Relaxed structures from a DFT study of interstitial Mo in BeO (P63mc)

They can include metastable forms and reference structures, such as a clean host or a free molecule. Learned potentials proposed many of the starting structures, and made any amorphous part.

A periodic cell (Be112MoO112, charge +3, net moment 3 μB), relaxed in r2SCAN with forces of up to 0.14 eV/Å left:
225
Lattice="-1.3454 11.6517 -4.3705 -9.4179 6.991 4.3705 9.4179 -2.3303 8.741" pbc="T T T"
Mo -1.346 11.653 -3.715
O -1.345 8.568 -2.712
O -4.014 13.197 -2.709
O -2.672 10.888 -2.446
O -0.019 10.885 -2.445
Be -1.346 9.984 -1.936
Be -2.789 12.487 -1.933
O -0.001 3.181 -0.638
O -1.347 5.443 -0.539
O -2.686 7.77 -0.526
O -0.005 7.767 -0.526
O -4.049 10.091 -0.494
O 1.355 10.088 -0.494
O -5.376 12.432 -0.526
O -6.722 14.757 -0.539
O -1.346 10.066 -0.383
O -2.716 12.446 -0.378
Be -1.357 3.904 0.004
Be -2.684 6.217 0.004
Be 0.001 6.216 0.007
Be -4.023 8.545 0.016
Be 1.338 8.538 0.019
Be -5.375 10.885 0.014
Be 2.68 10.879 0.013
Be -6.723 13.21 -0.002
Be -8.064 15.517 -0.001
Be -1.343 8.507 0.077
Be -2.711 10.861 0.088
Be 0.019 10.858 0.089
Be -4.067 13.228 0.073
Be -1.346 13.232 0.089
O -1.334 3.873 1.649
O 1.334 3.871 1.65
O -5.328 6.219 1.615
O -6.677 8.574 1.595
O 3.985 8.552 1.616
O -8.045 10.917 1.612
O -9.419 13.219 1.645
O -6.728 13.223 1.647
O -8.081 15.552 1.64
O -4.021 3.879 1.651
O -2.671 6.207 1.655
O 0.004 6.206 1.658
O 2.682 6.208 1.655
O -4.022 8.541 1.664
O -1.344 8.521 1.699
O 1.329 8.537 1.666
O -5.378 10.888 1.662
O -2.697 10.868 1.707
O 0.005 10.867 1.708
O 2.682 10.88 1.66
O -4.056 13.22 1.696
O -1.346 13.219 1.717
O -5.388 15.543 1.651
O -0.001 1.536 1.931
Be -2.681 3.118 2.2
Be 0 3.137 2.232
Be 2.682 3.111 2.202
Be -3.985 5.433 2.187
Be -1.332 5.438 2.195
Be 1.338 5.434 2.194
Be 4.003 5.399 2.186
Be -5.337 7.773 2.176
Be -2.683 7.758 2.21
Be -0.003 7.754 2.212
Be 2.642 7.759 2.19
Be -6.703 10.133 2.175
Be -4.037 10.096 2.208
Be -1.346 10.085 2.221
Be 1.342 10.089 2.209
Be 3.995 10.105 2.173
Be -5.395 12.437 2.198
Be -2.703 12.425 2.205
Be 0.011 12.423 2.205
Be -8.057 12.473 2.184
Be -9.409 14.76 2.197
Be -6.731 14.767 2.181
Be -4.056 14.766 2.19
Be -8.051 17.075 2.225
Be 1.442 0.832 2.437
Be 6.594 8.469 3.382
O -8.046 7.785 3.649
O -6.664 5.403 3.733
O 5.321 7.733 3.732
O 4.03 0.78 3.845
O 5.377 3.113 3.835
O -4.029 5.44 3.835
O -1.343 5.435 3.849
O 1.347 5.434 3.848
O 4.034 5.431 3.834
O -5.396 7.764 3.828
O 2.687 7.766 3.838
O -6.741 10.088 3.828
O 4.053 10.093 3.825
O -8.073 12.431 3.833
O -5.401 12.418 3.84
O -2.703 12.416 3.842
O 0.011 12.416 3.842
O -6.741 14.755 3.828
O -2.687 3.11 3.851
O 0 3.127 3.89
O 2.686 3.106 3.853
O -2.697 7.761 3.853
O 0.002 7.758 3.857
O -4.05 10.088 3.851
O -1.347 10.088 3.86
O 1.356 10.089 3.851
O -4.051 14.76 3.851
O 1.369 0.792 3.992
Be -1.345 13.145 4.324
Be -4.054 13.173 4.341
Be 1.363 13.171 4.34
Be -5.423 15.547 4.337
Be 2.72 1.573 4.443
Be 5.373 1.566 4.363
Be -4.034 3.888 4.372
Be -1.347 3.894 4.394
Be 1.348 3.892 4.394
Be 4.034 3.885 4.373
Be -5.36 6.219 4.371
Be -2.685 6.214 4.376
Be 0.001 6.211 4.377
Be 2.688 6.212 4.369
Be 5.373 6.196 4.368
Be -4.032 8.541 4.377
Be -1.346 8.536 4.379
Be 1.342 8.538 4.377
Be 4.016 8.546 4.37
Be -6.68 8.572 4.386
Be -8.062 10.892 4.376
Be -5.385 10.872 4.375
Be -2.698 10.854 4.374
Be 0.004 10.854 4.372
Be 2.691 10.866 4.372
Be 5.335 10.905 4.385
Be -6.736 13.207 4.372
O 6.679 -0.745 5.964
O 5.379 1.567 6.015
O 4.04 3.893 6.024
O 6.722 3.908 6.013
O -5.401 6.214 6.011
O -2.694 6.213 6.03
O 0.001 6.212 6.045
O 2.692 6.216 6.026
O 5.388 6.234 6.009
O -6.751 8.532 6.034
O -4.051 8.537 6.021
O -1.347 8.541 6.027
O 1.351 8.542 6.025
O 4.056 8.542 6.011
O -5.401 10.856 6.023
O -2.702 10.859 6.023
O 0.007 10.862 6.02
O 2.71 10.859 6.019
O -1.346 13.149 5.972
O -4.061 13.159 5.989
O 1.371 13.159 5.988
O 2.709 1.566 6.066
O -1.35 3.89 6.059
O 1.35 3.89 6.059
O -2.728 15.517 6.062
Be -1.345 14.651 6.293
Be -4.245 14.641 6.448
Be 6.703 0.815 6.538
Be 5.383 3.117 6.548
Be -4.047 5.44 6.542
Be -1.354 5.446 6.538
Be 1.354 5.446 6.538
Be 4.045 5.443 6.54
Be -2.698 7.774 6.54
Be 0.001 7.781 6.537
Be 2.697 7.774 6.54
Be -1.347 10.093 6.546
Be 1.353 10.093 6.548
Be -2.71 12.386 6.541
Be 0.018 12.387 6.541
Be 4.046 0.779 6.566
Be 0 3.113 6.561
Be 2.71 3.112 6.559
Be 8.055 3.156 6.553
Be 6.715 5.442 6.566
Be -5.376 7.761 6.566
Be 5.361 7.757 6.594
Be -4.048 10.086 6.557
Be 4.035 10.086 6.567
Be 2.725 12.391 6.555
O 8.044 -1.534 8.017
O -1.345 14.728 8.018
O 4.058 0.765 8.209
O 6.739 0.77 8.195
O 2.707 3.106 8.221
O 5.398 3.102 8.196
O -4.051 5.444 8.189
O -1.347 5.445 8.244
O 1.35 5.444 8.245
O 4.054 5.439 8.188
O -2.699 7.784 8.188
O 0.001 7.785 8.207
O 2.7 7.784 8.187
O -1.348 10.117 8.195
O 1.348 10.114 8.195
O -2.69 12.442 8.193
O -0.003 12.442 8.194
O 0.001 3.114 8.259
Be -1.377 3.874 8.648
Be 1.379 3.872 8.645
Be 0.001 6.254 8.636
Be 5.387 1.558 8.739
Be 4.077 3.894 8.706
Be -2.743 6.249 8.683
Be 2.747 6.248 8.685
Be -1.369 8.575 8.699
Be 1.37 8.574 8.7
Be -2.699 10.875 8.733
Be 0.003 10.875 8.732
Be -1.346 13.15 8.753
O 1.385 3.864 10.433
O 0.001 6.261 10.431
O -1.374 8.59 10.352
Be -1.439 5.496 10.664
Be 1.441 5.494 10.666
Be 2.898 2.99 10.818
Be -0.001 8.006 10.815
Be 1.48 3.808 12.126
Be 0.001 6.372 12.125

A periodic cell (Be112MoO112, charge +5, net moment 1 μB), relaxed in r2SCAN with forces of up to 0.14 eV/Å left:
225
Lattice="-1.3454 11.6517 -4.3705 -9.4179 6.991 4.3705 9.4179 -2.3303 8.741" pbc="T T T"
O -1.341 8.556 -2.721
O -2.695 10.884 -2.718
O -0.002 10.881 -2.719
O -4.044 13.21 -2.714
Be -1.367 10.112 -2.19
Be -2.704 12.427 -2.187
O 0.014 7.793 -0.553
O 0.009 3.097 -0.541
O -2.692 7.792 -0.529
O -4.038 10.11 -0.537
O -1.34 10.109 -0.54
O 1.356 10.105 -0.541
O -5.383 12.437 -0.533
O -2.691 12.433 -0.53
O -6.75 14.729 -0.537
O -1.359 5.451 -0.376
Be -2.732 6.244 -0.437
Be -1.351 3.762 -0.05
Be 0.104 6.283 -0.051
Be -0.011 1.538 0.001
Be -4.068 8.58 -0.042
Be -1.316 8.578 -0.035
Be 1.363 8.558 0.012
Be -5.389 10.882 -0.009
Be -2.691 10.879 -0.01
Be 0.001 10.878 0.011
Be 2.678 10.868 0.044
Be -6.744 13.17 0
Be -4.04 13.154 0.007
Be -1.323 13.153 0.012
Be -5.436 15.373 0.04
Be -8.104 15.503 -0.005
Be -9.482 17.868 0
Be -1.298 5.414 1.417
O -4.043 3.864 1.627
O -1.349 3.863 1.614
O -5.413 6.228 1.636
O 0.02 6.237 1.614
O -4.059 8.574 1.636
O -1.328 8.566 1.628
O -5.392 10.891 1.645
O -2.685 10.882 1.648
O -6.736 13.202 1.65
O -4.034 13.205 1.649
O -8.068 15.547 1.646
O -0.014 1.554 1.65
O 1.332 3.902 1.656
O 2.695 6.223 1.653
O -6.724 8.547 1.667
O 1.344 8.549 1.657
O 4.033 8.545 1.661
O -8.069 10.871 1.656
O 0.011 10.88 1.653
O 2.691 10.871 1.657
O -9.42 13.203 1.672
O -1.336 13.196 1.659
O -5.387 15.499 1.653
O -2.692 6.22 1.905
Be -4.174 5.363 2.006
Be -2.693 7.931 2.007
Be -5.401 7.785 2.127
Be -4.049 10.171 2.147
Be 1.289 0.777 2.199
Be -2.691 3.087 2.159
Be 0.012 3.094 2.183
Be 2.666 3.159 2.203
Be 1.37 5.444 2.183
Be 4.041 5.465 2.195
Be 0.018 7.781 2.164
Be 2.696 7.773 2.197
Be -6.727 10.109 2.184
Be -1.328 10.145 2.177
Be 1.348 10.101 2.198
Be 4.037 10.092 2.199
Be -8.061 12.413 2.181
Be -5.39 12.434 2.188
Be -2.682 12.432 2.194
Be 0.007 12.425 2.204
Be -6.765 14.716 2.209
Be -4.028 14.71 2.232
Be -9.425 14.767 2.169
Be -8.165 17.051 2.219
O 1.358 0.764 3.841
O 0.043 3.047 3.841
O 2.703 3.106 3.845
O 5.39 3.106 3.847
O -2.678 3.153 3.842
O -4.211 5.346 3.793
O -6.801 5.416 3.814
O 1.422 5.437 3.842
O 4.063 5.438 3.84
O -0.033 7.74 3.846
O -8.067 7.765 3.842
O 2.69 7.77 3.845
O 5.378 7.769 3.84
O -2.696 7.973 3.797
O -6.723 10.101 3.847
O -1.327 10.139 3.839
O 1.342 10.097 3.844
O 4.034 10.096 3.838
O -4.049 10.182 3.817
O -8.06 12.431 3.828
O -5.385 12.45 3.838
O -2.684 12.448 3.842
O 0.006 12.441 3.845
O -6.727 14.764 3.842
O -4.038 14.759 3.849
O 4.021 0.789 3.883
Mo -2.499 6.108 3.905
O -5.336 7.747 3.88
O -1.02 5.253 3.972
Be -5.59 6.197 4.278
Be -4.12 8.743 4.281
Be 2.656 1.574 4.429
Be 5.381 1.569 4.407
Be 1.379 3.872 4.387
Be 4.036 3.899 4.38
Be 2.758 6.223 4.377
Be 5.392 6.226 4.37
Be 4.044 8.548 4.375
Be 6.711 8.545 4.372
Be -6.788 8.583 4.382
Be 1.394 8.575 4.385
Be -1.228 8.681 4.418
Be 5.373 10.847 4.371
Be -8.076 10.882 4.37
Be -5.41 10.931 4.377
Be -2.672 10.931 4.378
Be 0.026 10.914 4.383
Be 2.695 10.87 4.372
Be -6.712 13.213 4.38
Be -4.031 13.206 4.388
Be -1.338 13.211 4.388
Be -5.378 15.504 4.416
Be -2.691 15.513 4.402
Be -1.267 3.634 4.459
Be 0.26 6.277 4.462
Be -4.166 7.07 5.641
O -2.846 6.309 5.916
O 6.728 -0.779 6.013
O 2.689 1.559 6.041
O 5.381 1.55 6.025
O 1.35 3.887 6.032
O 4.038 3.887 6.024
O 2.709 6.219 6.027
O 5.386 6.224 6.024
O -5.372 6.253 6.012
O -4.06 8.522 6.017
O 1.35 8.543 6.023
O -6.779 8.58 6.031
O -1.313 8.572 6.033
O 4.036 8.551 6.023
O -5.384 10.881 6.031
O -2.694 10.872 6.032
O 0.004 10.884 6.033
O 2.685 10.869 6.021
O -4.033 13.208 6.03
O -1.346 13.208 6.034
O 1.344 13.205 6.021
O -2.698 15.54 6.025
O -1.334 3.86 6.053
O 6.737 3.882 6.097
O 0.03 6.22 6.055
Be 5.341 3.086 6.524
Be 8.104 3.093 6.49
Be 4.048 5.448 6.55
Be 6.728 5.496 6.513
Be 5.377 7.788 6.548
Be 2.661 12.395 6.543
Be 4.026 0.766 6.567
Be 6.721 0.759 6.55
Be 0.05 3.061 6.595
Be 2.694 3.106 6.568
Be 1.418 5.425 6.593
Be 0.052 7.787 6.606
Be 2.71 7.775 6.563
Be 1.35 10.101 6.563
Be 4.03 10.095 6.553
Be -4.043 10.209 6.6
Be -1.324 10.159 6.588
Be -0.007 12.434 6.56
Be -2.688 12.453 6.569
Be -4.037 14.763 6.57
Be -1.364 14.762 6.56
Be -4.094 5.247 6.68
Be -1.125 5.312 6.659
Be -5.61 7.901 6.742
Be -2.554 7.917 6.683
O 8.07 -1.553 8.208
O 4.033 0.773 8.205
O 6.717 0.758 8.189
O 0.002 3.11 8.218
O 2.686 3.114 8.21
O 5.365 3.105 8.213
O -4.036 5.431 8.217
O -1.342 5.438 8.198
O 1.35 5.441 8.22
O 4.034 5.446 8.205
O -2.68 7.774 8.222
O 0 7.771 8.226
O 2.691 7.77 8.211
O -1.348 10.099 8.235
O 1.337 10.089 8.213
O -2.686 12.421 8.225
O -0.008 12.419 8.215
O -1.366 14.76 8.208
Be 5.372 1.514 8.707
Be 2.69 1.556 8.737
Be 3.997 3.906 8.703
Be 2.687 6.229 8.744
Be 0.009 10.876 8.742
Be -1.349 13.213 8.735
Be 1.338 3.887 8.752
Be -2.68 6.203 8.767
Be 0.02 6.223 8.771
Be 1.357 8.545 8.752
Be -1.314 8.556 8.781
Be -2.684 10.889 8.754
O 1.329 3.889 10.392
O 0 6.213 10.397
O -1.339 8.55 10.42
Be 2.626 3.088 10.889
Be -1.346 5.432 10.936
Be 1.336 5.436 10.926
Be 0.021 7.754 10.927

A periodic cell (Be52MoO52, charge +2, net moment 2 μB), relaxed in r2SCAN with forces of up to 0.26 eV/Å left:
105
Lattice="6.7271 6.991 0 -2.6908 9.3213 0 4.0363 2.3303 8.741" pbc="T T T"
Be 1.365 3.883 0.018
Be -0.012 6.201 0.016
Be -1.331 8.517 0.001
Be 1.333 8.533 0.004
Be 0.047 10.837 0.017
Be 2.696 10.863 0.025
Be 5.39 10.878 0.02
Be 1.346 13.154 0.008
Be 4.035 13.177 0.02
Be 5.627 7.876 1.191
O 5.593 6.297 1.486
O 6.894 8.607 1.547
O 4.268 8.67 1.493
O 1.349 3.85 1.683
O 2.543 6.105 1.683
O -0.045 6.205 1.681
O -1.352 8.531 1.654
O 1.257 8.538 1.657
O 0.024 10.81 1.669
O 2.714 10.828 1.68
O 5.41 10.895 1.67
O 1.314 13.075 1.663
O 4.007 13.197 1.674
Be 2.641 2.97 2.21
Be 1.177 5.332 2.238
Be -0.109 7.755 2.208
Be -1.321 10.063 2.2
Be 1.361 10.078 2.22
Be 4.089 10.109 2.193
Be 6.727 10.08 2.202
Be 2.702 12.377 2.214
Be 5.343 12.42 2.209
Be 4.054 14.75 2.189
Be 3.591 5.027 2.321
Be 2.148 7.554 2.327
Mo 4.177 7.052 2.728
O 2.673 3.054 3.866
O 3.919 5.328 3.904
O 1.277 5.379 3.881
O -0.035 7.741 3.856
O 2.556 7.681 3.912
O 8.073 7.742 3.855
O 1.344 10.062 3.866
O 4.043 10.059 3.857
O 6.722 10.065 3.856
O 2.68 12.393 3.86
O 5.352 12.404 3.857
O 4.017 14.743 3.853
O 5.43 7.777 4.145
Be 1.321 3.824 4.417
Be 4.031 3.771 4.443
Be 1.264 8.55 4.447
Be 6.78 8.548 4.437
Be -0.005 10.83 4.406
Be 2.693 10.838 4.39
Be 5.387 10.861 4.396
Be 4.024 13.176 4.392
Be 6.666 13.182 4.412
Be 5.371 15.52 4.402
Be 2.548 6.115 4.522
Be 5.526 6.214 4.54
Be 4.131 8.64 4.554
O 2.703 10.845 6.027
O 5.387 10.849 6.046
O 4.046 13.185 6.031
O 6.716 13.189 6.041
O 5.371 15.516 6.049
O 4.044 3.851 6.061
O 2.676 6.19 6.078
O 5.392 6.169 6.098
O 1.326 8.517 6.054
O 4.013 8.536 6.111
O 6.752 8.537 6.096
O 9.422 8.522 6.063
O 8.081 10.851 6.068
Be 2.728 12.388 6.545
Be 2.705 3.083 6.567
Be 4.035 5.423 6.576
Be 8.073 7.739 6.585
Be 2.667 7.756 6.612
Be 5.389 7.752 6.601
Be 1.365 10.069 6.559
Be 4.037 10.096 6.606
Be 6.726 10.079 6.588
Be 5.385 12.406 6.574
Be 8.047 12.419 6.586
Be 4.051 14.714 6.609
Be 6.712 14.735 6.59
O 6.732 5.404 8.241
O 4.059 5.466 8.197
O 8.07 7.734 8.25
O 2.687 7.753 8.241
O 5.382 7.755 8.239
O 4.045 10.079 8.233
O 2.761 12.393 8.178
O 5.407 12.403 8.225
O 8.074 12.451 8.198
O 6.723 14.738 8.235
O 8.109 17.044 8.184
O 6.73 10.079 8.253
O 9.487 10.11 8.256
Be 4.249 3.972 8.615
Be 9.457 8.432 8.647
Be 6.715 8.518 8.712
Be 8.024 10.934 8.66

A periodic cell (Be112MoO112, charge -2), relaxed in r2SCAN:
225
Lattice="-1.3454 11.6517 -4.3705 -9.4179 6.991 4.3705 9.4179 -2.3303 8.741" pbc="T T T"
O -1.359 8.555 -2.731
O 0.047 10.821 -2.719
O -2.71 10.861 -2.737
Be -1.367 10.152 -2.211
Be -2.713 12.727 -2.238
O -1.437 5.842 -0.653
O -0.015 8.046 -0.594
O -1.371 10.219 -0.554
O -2.748 7.89 -0.527
O -4.061 10.141 -0.548
O 1.383 10.147 -0.526
O -5.44 12.392 -0.523
O -2.717 12.497 -0.544
O -6.764 14.737 -0.533
Be 0.115 1.53 0.027
Be -2.763 6.267 0.038
Be -0.397 6.748 0.044
Be -4.073 8.599 -0.003
Be 1.369 8.605 0.008
Be -1.433 8.732 -0.001
Be -5.403 10.867 -0.005
Be 0.012 10.919 -0.006
Be -2.72 10.962 -0.044
Be -6.745 13.19 0.004
Be -4.071 13.179 0.048
Be -8.081 15.519 0.005
Be -9.395 17.832 0.007
Be -5.432 15.524 0.057
Mo -0.021 4.773 0.574
Be -1.753 3.613 0.721
O 1.659 3.792 1.514
O 0.187 1.418 1.606
O 2.719 6.203 1.649
O -0.363 6.615 1.584
O -6.719 8.503 1.619
O 4.028 8.532 1.644
O -8.025 10.833 1.577
O -5.364 10.883 1.634
O -2.709 10.941 1.638
O -6.684 13.221 1.619
O -8.051 15.532 1.645
O -4.089 3.834 1.692
O -5.416 6.189 1.651
O -2.844 6.3 1.678
O -4.074 8.587 1.65
O 1.344 8.592 1.653
O -1.428 8.719 1.652
O 0.007 10.912 1.652
O 2.698 10.891 1.657
O -9.368 13.221 1.659
O -4.033 13.204 1.68
O -1.335 13.213 1.651
O -5.394 15.538 1.698
O -1.555 2.744 1.957
Be -6.667 10.051 2.132
Be 1.421 0.739 2.178
Be 2.809 3.029 2.171
Be -0.138 3.244 2.22
Be 1.436 5.259 2.175
Be -4.061 5.42 2.209
Be 4.062 5.422 2.176
Be -1.394 5.515 2.161
Be -5.371 7.744 2.179
Be 2.666 7.744 2.172
Be -2.721 7.817 2.184
Be -0.065 7.941 2.215
Be -4.022 10.121 2.179
Be 1.35 10.127 2.186
Be 4.028 10.085 2.181
Be -1.373 10.194 2.189
Be -7.997 12.379 2.157
Be -5.37 12.424 2.204
Be -2.685 12.456 2.191
Be 0.01 12.45 2.181
Be -6.732 14.741 2.201
Be -9.416 14.802 2.158
Be -4.039 14.758 2.192
Be -8.049 17.076 2.193
Be -2.987 2.791 2.356
O -7.69 12.199 3.663
O 1.384 0.796 3.847
O 2.727 3.094 3.835
O 5.404 3.095 3.848
O -6.713 5.4 3.835
O -1.388 5.435 3.849
O 1.35 5.415 3.814
O 4.042 5.423 3.832
O -7.98 7.681 3.809
O -5.304 7.691 3.829
O 2.657 7.736 3.821
O -2.667 7.769 3.845
O -0.013 7.792 3.85
O 5.368 7.763 3.832
O -6.454 9.932 3.757
O -9.074 9.954 3.751
O 3.966 10.038 3.798
O -3.938 10.083 3.834
O -1.327 10.121 3.847
O 1.325 10.092 3.835
O -5.267 12.41 3.849
O -2.652 12.436 3.848
O 0.002 12.434 3.839
O -6.736 14.744 3.847
O -4.027 14.76 3.847
O 4.079 0.783 3.856
O 0.021 3.122 3.877
O -4.042 5.401 3.862
O -2.813 3.064 3.952
Be -7.704 10.678 4.228
Be 0.007 1.574 4.343
Be -1.378 3.87 4.336
Be -0.019 6.194 4.318
Be 4.059 -0.757 4.384
Be 2.717 1.556 4.375
Be 5.413 1.551 4.408
Be 1.353 3.867 4.361
Be 4.053 3.874 4.373
Be -5.36 6.172 4.381
Be -2.698 6.206 4.374
Be 2.678 6.187 4.35
Be 5.378 6.215 4.372
Be -6.631 8.443 4.361
Be -3.993 8.526 4.372
Be 1.33 8.531 4.372
Be 3.998 8.5 4.361
Be -1.346 8.555 4.384
Be 6.725 8.561 4.4
Be -5.255 10.847 4.367
Be 5.29 10.778 4.401
Be -2.648 10.883 4.386
Be 0.001 10.88 4.378
Be 2.662 10.85 4.375
Be -6.68 13.147 4.364
Be -3.993 13.208 4.381
Be -1.333 13.214 4.376
Be 1.334 13.202 4.373
Be -5.383 15.521 4.376
O 2.711 1.559 6.03
O -1.355 3.878 6.023
O 1.35 3.868 6.02
O 4.041 3.874 6.024
O 6.705 3.907 6
O -5.35 6.19 6.035
O -2.689 6.209 6.04
O -0.009 6.195 6.003
O 2.663 6.161 6.005
O 5.363 6.209 6.012
O 3.944 8.423 6.004
O -6.617 8.473 6.016
O -3.99 8.53 6.032
O -1.345 8.541 6.036
O 1.315 8.514 6.024
O 5.052 10.596 5.974
O 2.586 10.838 6.024
O -5.271 10.853 6.022
O -2.657 10.875 6.039
O -0.025 10.87 6.03
O -4.013 13.208 6.029
O -1.346 13.207 6.027
O 1.314 13.192 6.022
O -2.695 15.536 6.031
O 6.735 -0.773 6.055
O 5.409 1.552 6.061
Be -0.005 3.106 6.541
Be -1.349 5.424 6.55
Be 1.327 5.409 6.541
Be 4.033 5.428 6.547
Be 2.646 7.691 6.547
Be 5.376 7.786 6.533
Be 4.054 0.782 6.573
Be 2.697 3.106 6.556
Be 5.396 3.11 6.571
Be 8.089 3.167 6.579
Be -4.024 5.427 6.584
Be 6.714 5.461 6.564
Be -5.32 7.736 6.569
Be -0.018 7.741 6.556
Be -2.67 7.755 6.58
Be 3.859 9.932 6.568
Be -3.982 10.083 6.571
Be -1.341 10.089 6.584
Be 1.288 10.071 6.564
Be -2.683 12.431 6.566
Be -0.021 12.422 6.568
Be 2.621 12.396 6.564
Be -4.039 14.759 6.562
Be -1.352 14.761 6.565
Be 6.771 0.785 6.659
O 8.075 -1.547 8.229
O 4.01 0.764 8.222
O -0.005 3.107 8.204
O 2.682 3.1 8.205
O 5.353 3.1 8.221
O -4.022 5.436 8.234
O -1.348 5.431 8.21
O 1.333 5.418 8.193
O 4.025 5.431 8.198
O -0.015 7.746 8.207
O 2.677 7.73 8.189
O -2.671 7.763 8.238
O -1.342 10.088 8.236
O 1.323 10.077 8.204
O -2.693 12.429 8.204
O -0.014 12.42 8.214
O -1.344 14.754 8.206
O 6.65 0.706 8.307
Be 1.337 3.873 8.737
Be 4.021 3.877 8.747
Be 2.678 6.186 8.727
Be 1.342 8.514 8.721
Be -1.359 13.211 8.748
Be 5.345 1.535 8.772
Be -1.346 3.888 8.751
Be -2.678 6.213 8.776
Be -0.003 6.197 8.751
Be -1.333 8.537 8.799
Be -2.689 10.881 8.756
Be 0.005 10.867 8.767
O 1.337 3.86 10.38
O 0.008 6.182 10.381
O -1.317 8.553 10.464
Be 2.676 3.093 10.93
Be 1.359 5.412 10.925
Be -1.335 5.445 10.963
Be 0.069 7.75 10.955

A periodic cell (Be52MoO52, charge -4), relaxed in r2SCAN with forces of up to 0.20 eV/Å left:
105
Lattice="6.7271 6.991 0 -2.6908 9.3213 0 4.0363 2.3303 8.741" pbc="T T T"
Be 0 1.542 0.008
Be 1.378 3.887 0.003
Be 5.418 6.194 0.002
Be 1.404 8.632 0.021
Be -0.019 10.895 0.004
Be 5.492 11.143 0.041
Be 1.354 13.228 0.029
Be 4.047 13.224 0.024
Be 3.856 8.378 0.162
O 3.434 9.804 0.387
O -1.326 8.556 1.64
O 5.423 10.908 1.638
O 1.354 3.871 1.661
O 4.03 3.91 1.658
O 0.041 6.246 1.675
O 2.681 6.17 1.674
O 5.442 6.159 1.657
O 6.735 8.528 1.655
O 1.379 8.581 1.671
O -0.018 10.876 1.652
O 4.037 13.221 1.667
O 4.097 8.284 1.81
Be 3.911 10.097 1.845
O 2.588 11.001 2.032
Be 2.717 3.098 2.179
Be 1.356 5.419 2.203
Be 4.058 5.435 2.178
Be 0.042 7.816 2.153
Be -1.336 10.109 2.196
Be 1.358 10.135 2.25
Be 6.703 10.084 2.183
Be 5.369 12.421 2.153
Be 4.079 14.745 2.196
Be 2.708 7.727 2.251
Be 5.431 7.698 2.256
Be 2.681 12.473 2.264
O 5.342 12.396 3.741
O 2.757 3.078 3.784
O 4.096 5.411 3.786
O 0.025 7.825 3.753
O 8.102 7.775 3.83
O 6.717 10.07 3.791
O 4.098 14.757 3.841
O 1.34 5.421 3.853
O 5.438 7.717 3.864
O 2.685 7.751 3.856
O 1.333 10.061 3.905
O 4.064 10.064 3.865
O 2.718 12.491 3.91
Be 6.644 13.248 4.174
Be 5.372 10.833 4.343
Be 2.74 10.852 4.298
Be 1.362 3.796 4.361
Be 4.059 3.878 4.38
Be 2.765 6.208 4.383
Be 5.43 6.205 4.395
Be 1.38 8.522 4.401
Be 4.074 8.553 4.431
Be 0.028 10.852 4.407
Be 4.051 13.21 4.4
Be 5.417 15.56 4.394
Be 6.743 8.538 4.454
O 6.204 13.501 5.654
O 8.162 10.388 5.823
O 3.13 6.277 5.858
O 4.069 3.825 6.005
O 5.514 6.174 6.013
O 6.748 8.392 6.001
O 1.358 8.502 6.025
O 4.196 8.623 6.003
O 2.73 10.85 6.029
O 5.394 10.946 5.98
O 3.931 13.212 6.037
O 5.396 15.61 6.043
O 6.828 17.744 6.039
Be 7.292 12.859 6.279
Be 2.737 2.973 6.513
Be 4.214 5.419 6.505
Be 5.415 7.792 6.522
Be 4.118 10.076 6.529
Be 5.265 12.438 6.529
Be 8.062 7.807 6.558
Be 1.434 10.028 6.556
Be 2.676 12.384 6.553
Be 4.095 14.772 6.564
Be 6.718 14.834 6.563
Be 6.923 10.71 6.726
Be 2.276 7.288 6.779
Mo 8.628 12.172 7.384
O 4.167 5.413 8.188
O 6.756 5.46 8.226
O 5.387 7.738 8.222
O 8.082 7.787 8.237
O 6.628 9.986 8.247
O 9.489 10.022 8.203
O 4.087 10.171 8.224
O 2.681 12.424 8.218
O 5.251 12.481 8.153
O 6.691 14.857 8.235
O 8.104 17.091 8.217
O 2.781 7.992 8.299
Be 6.813 13.172 8.269
Be 6.702 8.506 8.723
Be 4.112 8.642 8.723
Be 2.72 10.88 8.723
